Relaxed structures: La2NiPtO6

In La2NiPtO6, one Ni atom in 4 was replaced by Al, Cu or Ga. All runs used one cell of 40 atoms, in which the atoms and the lattice relaxed.

La2NiPtO6 (C2/m), spin-polarized, not the ground state, relaxed in r2SCAN:
{"group": "C2/m", "cell": {"a": 9.715, "b": 5.511, "c": 5.671, "beta": 125.5}, "sites": [["La", "4i", 0.2495, 0.5, 0.2394], ["Ni", "2a", 0, 0, 0], ["O", "4i", 0.2487, 0.5, 0.6574], ["O", "8j", 0.0541, 0.2506, 0.8039], ["Pt", "2d", 0, 0.5, 0.5]]}

La2NiPtO6 (C2/m), spin-polarized, not the ground state, relaxed in PBEsol:
{"group": "C2/m", "cell": {"a": 9.633, "b": 5.446, "c": 5.654, "beta": 125.39}, "sites": [["La", "4i", 0.2488, 0.5, 0.2389], ["Ni", "2a", 0, 0, 0], ["O", "4i", 0.2495, 0, 0.3422], ["O", "8j", 0.056, 0.25, 0.8077], ["Pt", "2d", 0, 0.5, 0.5]]}

La2NiPtO6 (C2/m), spin-polarized, not the ground state, relaxed in r2SCAN+rVV10:
{"group": "C2/m", "cell": {"a": 9.676, "b": 5.487, "c": 5.663, "beta": 125.6}, "sites": [["La", "4i", 0.2495, 0.5, 0.2404], ["Ni", "2a", 0, 0, 0], ["O", "4i", 0.2493, 0.5, 0.6589], ["O", "8j", 0.0533, 0.2504, 0.8034], ["Pt", "2d", 0, 0.5, 0.5]]}

La2NiPtO6 (C2/m), spin-polarized, not the ground state, relaxed in r2SCANh:
{"group": "C2/m", "cell": {"a": 9.703, "b": 5.507, "c": 5.655, "beta": 125.56}, "sites": [["La", "4i", 0.2497, 0.5, 0.2396], ["Ni", "2a", 0, 0, 0], ["O", "4i", 0.2475, 0.5, 0.6567], ["O", "8j", 0.0535, 0.2512, 0.8018], ["Pt", "2d", 0, 0.5, 0.5]]}

Al substituting for Ni in La2NiPtO6 (C2/m), 1 in 4, spin-polarized, not the ground state, relaxed in r2SCAN:
{"group": "C2/m", "cell": {"a": 11.302, "b": 11.008, "c": 9.691, "beta": 125.4}, "sites": [["Al", "2a", 0, 0, 0], ["La", "4i", 0.1172, 0.5, 0.745], ["La", "4i", 0.1226, 0, 0.7498], ["La", "8j", 0.1202, 0.254, 0.2517], ["Ni", "2b", 0, 0.5, 0], ["Ni", "4h", 0, 0.2487, 0.5], ["O", "4i", 0.158, 0, 0.2321], ["O", "4i", 0.1696, 0.5, 0.2564], ["O", "8j", 0.0949, 0.1247, 0.4419], ["O", "8j", 0.0967, 0.1226, 0.9529], ["O", "8j", 0.0978, 0.3761, 0.9441], ["O", "8j", 0.1001, 0.3752, 0.4525], ["O", "8j", 0.1713, 0.2455, 0.7511], ["Pt", "4e", 0.25, 0.25, 0], ["Pt", "4i", 0.2457, 0, 0.4918]]}

Al substituting for Ni in La2NiPtO6 (C2/m), 1 in 4, spin-polarized, not the ground state, relaxed in PBEsol:
{"group": "C2/m", "cell": {"a": 11.259, "b": 10.889, "c": 9.615, "beta": 125.3}, "sites": [["Al", "2a", 0, 0, 0], ["La", "4i", 0.1168, 0.5, 0.744], ["La", "4i", 0.1227, 0, 0.7492], ["La", "8j", 0.1198, 0.2549, 0.2515], ["Ni", "2b", 0, 0.5, 0], ["Ni", "4h", 0, 0.2486, 0.5], ["O", "4i", 0.1587, 0, 0.2327], ["O", "4i", 0.1704, 0.5, 0.2576], ["O", "8j", 0.0929, 0.125, 0.4398], ["O", "8j", 0.096, 0.1236, 0.9511], ["O", "8j", 0.0966, 0.3769, 0.9433], ["O", "8j", 0.0984, 0.3752, 0.451], ["O", "8j", 0.1711, 0.2458, 0.7491], ["Pt", "4e", 0.25, 0.25, 0], ["Pt", "4i", 0.2453, 0, 0.4909]]}

Al substituting for Ni in La2NiPtO6 (C2/m), 1 in 4, spin-polarized, not the ground state, relaxed in r2SCAN+rVV10:
{"group": "C2/m", "cell": {"a": 11.282, "b": 10.962, "c": 9.654, "beta": 125.49}, "sites": [["Al", "2a", 0, 0, 0], ["La", "4i", 0.1176, 0.5, 0.7448], ["La", "4i", 0.1231, 0, 0.7496], ["La", "8j", 0.1206, 0.2541, 0.2519], ["Ni", "2b", 0, 0.5, 0], ["Ni", "4h", 0, 0.2487, 0.5], ["O", "4i", 0.1575, 0, 0.232], ["O", "4i", 0.1685, 0.5, 0.2555], ["O", "8j", 0.0951, 0.1248, 0.443], ["O", "8j", 0.097, 0.1228, 0.9535], ["O", "8j", 0.0981, 0.3763, 0.945], ["O", "8j", 0.1004, 0.3751, 0.4534], ["O", "8j", 0.1707, 0.2457, 0.7506], ["Pt", "4e", 0.25, 0.25, 0], ["Pt", "4i", 0.2457, 0, 0.4919]]}

Al substituting for Ni in La2NiPtO6 (C2/m), 1 in 4, spin-polarized, not the ground state, relaxed in r2SCANh:
{"group": "C2/m", "cell": {"a": 11.228, "b": 10.972, "c": 9.732, "beta": 125.21}, "sites": [["Al", "2a", 0, 0, 0], ["La", "4i", 0.117, 0.5, 0.7446], ["La", "4i", 0.123, 0, 0.7499], ["La", "8j", 0.1201, 0.2536, 0.2529], ["Ni", "2b", 0, 0.5, 0], ["Ni", "4h", 0, 0.2487, 0.5], ["O", "4i", 0.1556, 0, 0.2259], ["O", "4i", 0.1658, 0.5, 0.2513], ["O", "8j", 0.0951, 0.1246, 0.4422], ["O", "8j", 0.097, 0.1238, 0.9506], ["O", "8j", 0.0985, 0.3753, 0.9424], ["O", "8j", 0.1011, 0.375, 0.453], ["O", "8j", 0.1723, 0.2457, 0.7543], ["Pt", "4e", 0.25, 0.25, 0], ["Pt", "4i", 0.2456, 0, 0.4924]]}

Al substituting for Ni in La2NiPtO6 (C2/m), 1 in 4, spin-polarized, not the ground state, relaxed in HSE06:
{"group": "C2/m", "cell": {"a": 11.208, "b": 10.975, "c": 9.747, "beta": 125.05}, "sites": [["Al", "2a", 0, 0, 0], ["La", "4i", 0.1282, 0.5, 0.7505], ["La", "4i", 0.1284, 0, 0.7447], ["La", "8j", 0.1336, 0.2536, 0.2529], ["Ni", "2b", 0, 0.5, 0], ["Ni", "4h", 0, 0.2515, 0.5], ["O", "4i", 0.0692, 0, 0.226], ["O", "4i", 0.0849, 0.5, 0.2525], ["O", "8j", 0.0817, 0.2549, 0.7562], ["O", "8j", 0.1475, 0.1241, 0.0507], ["O", "8j", 0.1495, 0.1248, 0.5488], ["O", "8j", 0.1546, 0.3757, 0.5602], ["O", "8j", 0.158, 0.3749, 0.06], ["Pt", "4e", 0.25, 0.25, 0], ["Pt", "4i", 0.2467, 0, 0.4923]]}

Cu substituting for Ni in La2NiPtO6 (C2/m), 1 in 4, spin-polarized, not the ground state, relaxed in r2SCAN:
{"group": "C2/m", "cell": {"a": 11.294, "b": 10.979, "c": 9.749, "beta": 124.86}, "sites": [["Cu", "2a", 0, 0, 0], ["La", "4i", 0.1178, 0, 0.7477], ["La", "4i", 0.1195, 0.5, 0.749], ["La", "8j", 0.1199, 0.2501, 0.2496], ["Ni", "2b", 0, 0.5, 0], ["Ni", "4h", 0, 0.2498, 0.5], ["O", "4i", 0.1709, 0.5, 0.2476], ["O", "4i", 0.1752, 0, 0.261], ["O", "8j", 0.0958, 0.3751, 0.4427], ["O", "8j", 0.0964, 0.3741, 0.9433], ["O", "8j", 0.0977, 0.1246, 0.948], ["O", "8j", 0.0989, 0.1248, 0.447], ["O", "8j", 0.1706, 0.248, 0.7525], ["Pt", "4e", 0.25, 0.25, 0], ["Pt", "4i", 0.2475, 0.5, 0.4955]]}

Cu substituting for Ni in La2NiPtO6 (C2/m), 1 in 4, spin-polarized, not the ground state, relaxed in PBEsol:
{"group": "C2/m", "cell": {"a": 11.275, "b": 10.877, "c": 9.663, "beta": 124.95}, "sites": [["Cu", "2a", 0, 0, 0], ["La", "4i", 0.1177, 0, 0.7482], ["La", "4i", 0.1202, 0.5, 0.7493], ["La", "8j", 0.1193, 0.2498, 0.2484], ["Ni", "2b", 0, 0.5, 0], ["Ni", "4h", 0, 0.2499, 0.5], ["O", "4i", 0.1709, 0.5, 0.2458], ["O", "4i", 0.174, 0, 0.2585], ["O", "8j", 0.0942, 0.375, 0.441], ["O", "8j", 0.0951, 0.3745, 0.9425], ["O", "8j", 0.097, 0.1248, 0.9466], ["O", "8j", 0.0971, 0.125, 0.4452], ["O", "8j", 0.1707, 0.2492, 0.7504], ["Pt", "4e", 0.25, 0.25, 0], ["Pt", "4i", 0.2475, 0.5, 0.4953]]}

Cu substituting for Ni in La2NiPtO6 (C2/m), 1 in 4, spin-polarized, not the ground state, relaxed in r2SCAN+rVV10:
{"group": "C2/m", "cell": {"a": 11.281, "b": 10.938, "c": 9.706, "beta": 125.0}, "sites": [["Cu", "2a", 0, 0, 0], ["La", "4i", 0.1183, 0, 0.748], ["La", "4i", 0.1199, 0.5, 0.7488], ["La", "8j", 0.1204, 0.2501, 0.2496], ["Ni", "2b", 0, 0.5, 0], ["Ni", "4h", 0, 0.2498, 0.5], ["O", "4i", 0.1704, 0.5, 0.2473], ["O", "4i", 0.1738, 0, 0.2595], ["O", "8j", 0.0963, 0.375, 0.4439], ["O", "8j", 0.0968, 0.3743, 0.9441], ["O", "8j", 0.098, 0.1247, 0.9489], ["O", "8j", 0.0991, 0.1248, 0.4477], ["O", "8j", 0.1699, 0.2482, 0.7517], ["Pt", "4e", 0.25, 0.25, 0], ["Pt", "4i", 0.2477, 0.5, 0.4958]]}

Cu substituting for Ni in La2NiPtO6 (C2/m), 1 in 4, spin-polarized, not the ground state, relaxed in r2SCANh:
{"group": "C2/m", "cell": {"a": 11.252, "b": 10.964, "c": 9.741, "beta": 124.83}, "sites": [["Cu", "2a", 0, 0, 0], ["La", "4i", 0.1178, 0, 0.7478], ["La", "4i", 0.1191, 0.5, 0.7491], ["La", "8j", 0.1201, 0.2501, 0.2499], ["Ni", "2b", 0, 0.5, 0], ["Ni", "4h", 0, 0.2497, 0.5], ["O", "4i", 0.1712, 0.5, 0.249], ["O", "4i", 0.1764, 0, 0.2629], ["O", "8j", 0.0967, 0.3753, 0.4432], ["O", "8j", 0.0973, 0.3737, 0.9437], ["O", "8j", 0.0982, 0.1248, 0.9483], ["O", "8j", 0.1, 0.1244, 0.4478], ["O", "8j", 0.1709, 0.2475, 0.7539], ["Pt", "4e", 0.25, 0.25, 0], ["Pt", "4i", 0.2474, 0.5, 0.4954]]}

Cu substituting for Ni in La2NiPtO6 (C2/m), 1 in 4, spin-polarized, not the ground state, relaxed in HSE06:
{"group": "C2/m", "cell": {"a": 11.229, "b": 10.971, "c": 9.774, "beta": 124.72}, "sites": [["Cu", "2a", 0, 0, 0], ["La", "4i", 0.117, 0, 0.7478], ["La", "4i", 0.1182, 0.5, 0.7496], ["La", "8j", 0.1192, 0.25, 0.25], ["Ni", "2b", 0, 0.5, 0], ["Ni", "4h", 0, 0.2498, 0.5], ["O", "4i", 0.1732, 0.5, 0.251], ["O", "4i", 0.1795, 0, 0.2655], ["O", "8j", 0.0961, 0.3756, 0.4407], ["O", "8j", 0.0969, 0.3733, 0.9419], ["O", "8j", 0.0978, 0.125, 0.946], ["O", "8j", 0.0996, 0.1241, 0.4458], ["O", "8j", 0.1732, 0.2476, 0.7559], ["Pt", "4e", 0.25, 0.25, 0], ["Pt", "4i", 0.2473, 0.5, 0.4953]]}

Ga substituting for Ni in La2NiPtO6 (C2/m), 1 in 4, spin-polarized, not the ground state, relaxed in r2SCAN:
{"group": "C2/m", "cell": {"a": 11.349, "b": 11.044, "c": 9.716, "beta": 125.43}, "sites": [["Ga", "2a", 0, 0, 0], ["La", "4i", 0.1156, 0.5, 0.7462], ["La", "4i", 0.1211, 0, 0.747], ["La", "8j", 0.1211, 0.2539, 0.2525], ["Ni", "2b", 0, 0.5, 0], ["Ni", "4h", 0, 0.2491, 0.5], ["O", "4i", 0.1658, 0, 0.2405], ["O", "4i", 0.1694, 0.5, 0.2536], ["O", "8j", 0.096, 0.1239, 0.9478], ["O", "8j", 0.0967, 0.1247, 0.4445], ["O", "8j", 0.0972, 0.3752, 0.9439], ["O", "8j", 0.0993, 0.375, 0.4502], ["O", "8j", 0.1718, 0.2459, 0.7512], ["Pt", "4e", 0.25, 0.25, 0], ["Pt", "4i", 0.2477, 0, 0.4953]]}

Ga substituting for Ni in La2NiPtO6 (C2/m), 1 in 4, spin-polarized, not the ground state, relaxed in PBEsol:
{"group": "C2/m", "cell": {"a": 11.313, "b": 10.928, "c": 9.64, "beta": 125.44}, "sites": [["Ga", "2a", 0, 0, 0], ["La", "4i", 0.1145, 0.5, 0.7449], ["La", "4i", 0.121, 0, 0.7448], ["La", "8j", 0.1212, 0.255, 0.2535], ["Ni", "2b", 0, 0.5, 0], ["Ni", "4h", 0, 0.2493, 0.5], ["O", "4i", 0.1662, 0, 0.239], ["O", "4i", 0.1697, 0.5, 0.2552], ["O", "8j", 0.0948, 0.1251, 0.9435], ["O", "8j", 0.095, 0.125, 0.4433], ["O", "8j", 0.0959, 0.376, 0.9429], ["O", "8j", 0.0982, 0.3749, 0.4499], ["O", "8j", 0.1719, 0.2465, 0.7494], ["Pt", "4e", 0.25, 0.25, 0], ["Pt", "4i", 0.247, 0, 0.4937]]}

Ga substituting for Ni in La2NiPtO6 (C2/m), 1 in 4, spin-polarized, not the ground state, relaxed in r2SCAN+rVV10:
{"group": "C2/m", "cell": {"a": 11.334, "b": 10.996, "c": 9.675, "beta": 125.54}, "sites": [["Ga", "2a", 0, 0, 0], ["La", "4i", 0.116, 0.5, 0.7462], ["La", "4i", 0.1216, 0, 0.7471], ["La", "8j", 0.1215, 0.2539, 0.2524], ["Ni", "2b", 0, 0.5, 0], ["Ni", "4h", 0, 0.2492, 0.5], ["O", "4i", 0.1655, 0, 0.2407], ["O", "4i", 0.1689, 0.5, 0.2532], ["O", "8j", 0.0963, 0.1239, 0.9485], ["O", "8j", 0.097, 0.1247, 0.4453], ["O", "8j", 0.0975, 0.3754, 0.9449], ["O", "8j", 0.0996, 0.375, 0.451], ["O", "8j", 0.1711, 0.2463, 0.7506], ["Pt", "4e", 0.25, 0.25, 0], ["Pt", "4i", 0.2478, 0, 0.4954]]}

Ga substituting for Ni in La2NiPtO6 (C2/m), 1 in 4, spin-polarized, not the ground state, relaxed in r2SCANh:
{"group": "C2/m", "cell": {"a": 11.297, "b": 11.016, "c": 9.728, "beta": 125.35}, "sites": [["Ga", "2a", 0, 0, 0], ["La", "4i", 0.116, 0.5, 0.7466], ["La", "4i", 0.1213, 0, 0.7483], ["La", "8j", 0.121, 0.2534, 0.2523], ["Ni", "2b", 0, 0.5, 0], ["Ni", "4h", 0, 0.249, 0.5], ["O", "4i", 0.1653, 0, 0.24], ["O", "4i", 0.1689, 0.5, 0.2521], ["O", "8j", 0.0965, 0.1238, 0.9486], ["O", "8j", 0.0974, 0.1244, 0.4443], ["O", "8j", 0.0979, 0.3746, 0.9432], ["O", "8j", 0.1001, 0.3752, 0.4502], ["O", "8j", 0.1719, 0.2458, 0.7528], ["Pt", "4e", 0.25, 0.25, 0], ["Pt", "4i", 0.248, 0, 0.4959]]}

Ga substituting for Ni in La2NiPtO6 (C2/m), 1 in 4, spin-polarized, not the ground state, relaxed in HSE06:
{"group": "C2/m", "cell": {"a": 11.25, "b": 11.013, "c": 9.767, "beta": 125.03}, "sites": [["Ga", "2a", 0, 0, 0], ["La", "4i", 0.1262, 0.5, 0.7476], ["La", "4i", 0.1312, 0, 0.7456], ["La", "8j", 0.1342, 0.2539, 0.2542], ["Ni", "2b", 0, 0.5, 0], ["Ni", "4h", 0, 0.2509, 0.5], ["O", "4i", 0.0693, 0, 0.2326], ["O", "4i", 0.0838, 0.5, 0.2514], ["O", "8j", 0.0811, 0.2539, 0.7565], ["O", "8j", 0.1504, 0.1249, 0.5501], ["O", "8j", 0.153, 0.1255, 0.057], ["O", "8j", 0.1538, 0.3757, 0.5578], ["O", "8j", 0.1578, 0.3744, 0.0602], ["Pt", "4e", 0.25, 0.25, 0], ["Pt", "4i", 0.2475, 0, 0.4942]]}
